Computed properties of Mg2HgN2 (C2/m)

Mg2HgN2 was built from Mg2ZnN2 (C2/m) by replacing Zn by Hg.

Method
Our DFT code relaxed the cell in r2SCAN, with our DFT code's soft PAW datasets, plane waves to 500 eV, Gaussian smearing of 0.1 eV. A copy was also relaxed with the hybrid HSE06 (our DFT code), PBEsol (our DFT code) and the machine-learned potential SevenNet-l3i5.

Computing times, on virtual CPUs of a shared AMD EPYC server
Method | k-points | One run
r2SCAN (our DFT code) | 9×9×6 | 2 min on 1 CPU
PBEsol (our DFT code) | 9×9×6 | 78 s on 1 CPU
r2SCAN+rVV10 (our DFT code) | 9×9×6 | 64 s on 1 CPU
TASK (VASP) | 9×9×6 | not given
r2SCANh (our DFT code) | 4×4×3 | 39 s on 2 CPUs
HSE06 (our DFT code) | 9×9×6 | 47 s on 12 CPUs
SevenNet-l3i5 | n/a | under 1 s on 1 CPU
One run is the wall time to compute the 10-atom cell from scratch, at fixed geometry with those k-points, plus any analysis of its bands, orbitals and charges, which differs between methods. Semilocal runs correct the energies, forces and stresses of r2SCANh (our DFT code) for a coarse k-mesh, and a single run's time leaves them out.

Spin-orbit coupling is left out of the properties listed below, though the crystal holds Hg.

Structure
The crystal is monoclinic, C2/m (No. 12), with a = 11.871 Å, b = 3.860 Å, c = 7.828 Å, β = 123.9°. Its sites are N 4i (0.1752, 0, 0.082), 4i (0.5316, 0, 0.285); Mg 4i (0.0497, 0, 0.207), 4i (0.3397, 0, 0.024); Hg 4i (0.3347, 0, 0.402). Mg has 4 N at 2.04 to 2.35 Å.

Stability
At 0 K, r2SCAN finds no imaginary vibration at the zone centre.

Properties
Property | r2SCAN | HSE06 | PBEsol | SevenNet-l3i5
Band gap (eV) | 1.35 | 2.07 | 0.95 | n/a
Formation energy (eV/atom) | −0.335 | −0.208 | −0.280 | −0.191
Volume per atom (Å³) | 14.88 | 14.89 | 14.69 | 15.38
Bulk modulus (GPa) | n/a | 84 | 75 | 77
Harmonic-mean electron mass (m_e) | 0.298 | 0.298 | 0.276 | n/a
Shear modulus (GPa) | n/a | 37 | 32 | 29
Debye temperature from elasticity (K) | n/a | 330 | 309 | 294
Highest TO phonon at Γ (cm⁻¹) | 680 | 696 | 665 | 616

In r2SCAN the gap is indirect; the valence edge is mainly N p.